Relaxed structures: VNi2Al

In VNi2Al, one Ni atom in 16 was replaced by Fe, Co or Cu. All runs used one cell of 32 atoms, in which the atoms and the lattice relaxed.

VNi2Al (Fm-3m), relaxed in r2SCAN+rVV10:
{"group": "Fm-3m", "cell": {"a": 5.734}, "sites": [["Al", "4b", 0, 0, 0.5], ["Ni", "8c", 0.25, 0.25, 0.25], ["V", "4a", 0, 0, 0]]}

VNi2Al (Fm-3m), relaxed in HSE06:
{"group": "Fm-3m", "cell": {"a": 5.741}, "sites": [["Al", "4b", 0, 0, 0.5], ["Ni", "8c", 0.25, 0.25, 0.25], ["V", "4a", 0, 0, 0]]}

Fe substituting for Ni in VNi2Al (Fm-3m), 1 in 16, spin-polarized, relaxed in r2SCAN (doubtful):
{"group": "F-43m", "cell": {"a": 11.516}, "sites": [["Al", "16e", 0.1249, 0.1249, 0.3751], ["Al", "16e", 0.1263, 0.1263, 0.8737], ["Fe", "4a", 0, 0, 0], ["Ni", "4b", 0, 0, 0.5], ["Ni", "4c", 0.25, 0.25, 0.25], ["Ni", "4d", 0.25, 0.25, 0.75], ["Ni", "24f", 0, 0, 0.2478], ["Ni", "24g", 0.0008, 0.25, 0.25], ["V", "16e", 0.1242, 0.1242, 0.1242], ["V", "16e", 0.1245, 0.1245, 0.6245]]}

Fe substituting for Ni in VNi2Al (Fm-3m), 1 in 16, spin-polarized, relaxed in PBEsol:
{"group": "F-43m", "cell": {"a": 11.457}, "sites": [["Al", "16e", 0.1252, 0.1252, 0.3748], ["Al", "16e", 0.1262, 0.1262, 0.8738], ["Fe", "4a", 0, 0, 0], ["Ni", "4b", 0, 0, 0.5], ["Ni", "4c", 0.25, 0.25, 0.25], ["Ni", "4d", 0.25, 0.25, 0.75], ["Ni", "24f", 0, 0, 0.2466], ["Ni", "24g", 0.0002, 0.25, 0.75], ["V", "16e", 0.1231, 0.1231, 0.1231], ["V", "16e", 0.1242, 0.1242, 0.6242]]}

Fe substituting for Ni in VNi2Al (Fm-3m), 1 in 16, spin-polarized, relaxed in r2SCAN+rVV10 (doubtful):
{"group": "F-43m", "cell": {"a": 11.485}, "sites": [["Al", "16e", 0.1249, 0.1249, 0.3751], ["Al", "16e", 0.1263, 0.1263, 0.8737], ["Fe", "4a", 0, 0, 0], ["Ni", "4b", 0, 0, 0.5], ["Ni", "4c", 0.25, 0.25, 0.25], ["Ni", "4d", 0.25, 0.25, 0.75], ["Ni", "24f", 0, 0, 0.2479], ["Ni", "24g", 0.001, 0.25, 0.25], ["V", "16e", 0.1242, 0.1242, 0.1242], ["V", "16e", 0.1246, 0.1246, 0.6246]]}

Co substituting for Ni in VNi2Al (Fm-3m), 1 in 16, spin-polarized, relaxed in r2SCAN:
{"group": "F-43m", "cell": {"a": 11.5}, "sites": [["Al", "16e", 0.1247, 0.1247, 0.3753], ["Al", "16e", 0.1256, 0.1256, 0.8744], ["Co", "4a", 0, 0, 0], ["Ni", "4b", 0, 0, 0.5], ["Ni", "4c", 0.25, 0.25, 0.25], ["Ni", "4d", 0.25, 0.25, 0.75], ["Ni", "24f", 0, 0, 0.2472], ["Ni", "24g", 0.0001, 0.25, 0.25], ["V", "16e", 0.1248, 0.1248, 0.6248], ["V", "16e", 0.1249, 0.1249, 0.1249]]}

Co substituting for Ni in VNi2Al (Fm-3m), 1 in 16, spin-polarized, relaxed in PBEsol:
{"group": "F-43m", "cell": {"a": 11.459}, "sites": [["Al", "16e", 0.125, 0.125, 0.375], ["Al", "16e", 0.1256, 0.1256, 0.8744], ["Co", "4a", 0, 0, 0], ["Ni", "4b", 0, 0, 0.5], ["Ni", "4c", 0.25, 0.25, 0.25], ["Ni", "4d", 0.25, 0.25, 0.75], ["Ni", "24f", 0, 0, 0.2479], ["Ni", "24g", 0.0001, 0.25, 0.75], ["V", "16e", 0.1241, 0.1241, 0.1241], ["V", "16e", 0.1245, 0.1245, 0.6245]]}

Co substituting for Ni in VNi2Al (Fm-3m), 1 in 16, spin-polarized, relaxed in r2SCAN+rVV10 (doubtful):
{"group": "F-43m", "cell": {"a": 11.47}, "sites": [["Al", "16e", 0.1248, 0.1248, 0.3752], ["Al", "16e", 0.1256, 0.1256, 0.8744], ["Co", "4a", 0, 0, 0], ["Ni", "4b", 0, 0, 0.5], ["Ni", "4c", 0.25, 0.25, 0.25], ["Ni", "4d", 0.25, 0.25, 0.75], ["Ni", "24f", 0, 0, 0.2471], ["Ni", "24g", 0.0006, 0.25, 0.75], ["V", "16e", 0.1247, 0.1247, 0.6247], ["V", "16e", 0.1251, 0.1251, 0.1251]]}

Cu substituting for Ni in VNi2Al (Fm-3m), 1 in 16, relaxed in r2SCAN:
{"group": "F-43m", "cell": {"a": 11.512}, "sites": [["Al", "16e", 0.1246, 0.1246, 0.3754], ["Al", "16e", 0.1254, 0.1254, 0.8746], ["Cu", "4a", 0, 0, 0], ["Ni", "4b", 0, 0, 0.5], ["Ni", "4c", 0.25, 0.25, 0.25], ["Ni", "4d", 0.25, 0.25, 0.75], ["Ni", "24f", 0, 0, 0.2482], ["Ni", "24g", 0.002, 0.25, 0.75], ["V", "16e", 0.1248, 0.1248, 0.6248], ["V", "16e", 0.1272, 0.1272, 0.1272]]}

Cu substituting for Ni in VNi2Al (Fm-3m), 1 in 16, relaxed in PBEsol:
{"group": "F-43m", "cell": {"a": 11.479}, "sites": [["Al", "16e", 0.1246, 0.1246, 0.3754], ["Al", "16e", 0.1254, 0.1254, 0.8746], ["Cu", "4a", 0, 0, 0], ["Ni", "4b", 0, 0, 0.5], ["Ni", "4c", 0.25, 0.25, 0.25], ["Ni", "4d", 0.25, 0.25, 0.75], ["Ni", "24f", 0, 0, 0.248], ["Ni", "24g", 0.0024, 0.25, 0.75], ["V", "16e", 0.1247, 0.1247, 0.6247], ["V", "16e", 0.1274, 0.1274, 0.1274]]}

Cu substituting for Ni in VNi2Al (Fm-3m), 1 in 16, relaxed in r2SCAN+rVV10:
{"group": "F-43m", "cell": {"a": 11.483}, "sites": [["Al", "16e", 0.1246, 0.1246, 0.3754], ["Al", "16e", 0.1254, 0.1254, 0.8746], ["Cu", "4a", 0, 0, 0], ["Ni", "4b", 0, 0, 0.5], ["Ni", "4c", 0.25, 0.25, 0.25], ["Ni", "4d", 0.25, 0.25, 0.75], ["Ni", "24f", 0, 0, 0.2482], ["Ni", "24g", 0.0019, 0.25, 0.75], ["V", "16e", 0.1248, 0.1248, 0.6248], ["V", "16e", 0.1271, 0.1271, 0.1271]]}

Cu substituting for Ni in VNi2Al (Fm-3m), 1 in 16, relaxed in HSE06:
{"group": "F-43m", "cell": {"a": 11.5}, "sites": [["Al", "16e", 0.1244, 0.1244, 0.3756], ["Al", "16e", 0.1259, 0.1259, 0.8741], ["Cu", "4a", 0, 0, 0], ["Ni", "4b", 0, 0, 0.5], ["Ni", "4c", 0.25, 0.25, 0.25], ["Ni", "4d", 0.25, 0.25, 0.75], ["Ni", "24f", 0, 0, 0.2479], ["Ni", "24g", 0.0015, 0.25, 0.75], ["V", "16e", 0.1248, 0.1248, 0.6248], ["V", "16e", 0.1272, 0.1272, 0.1272]]}
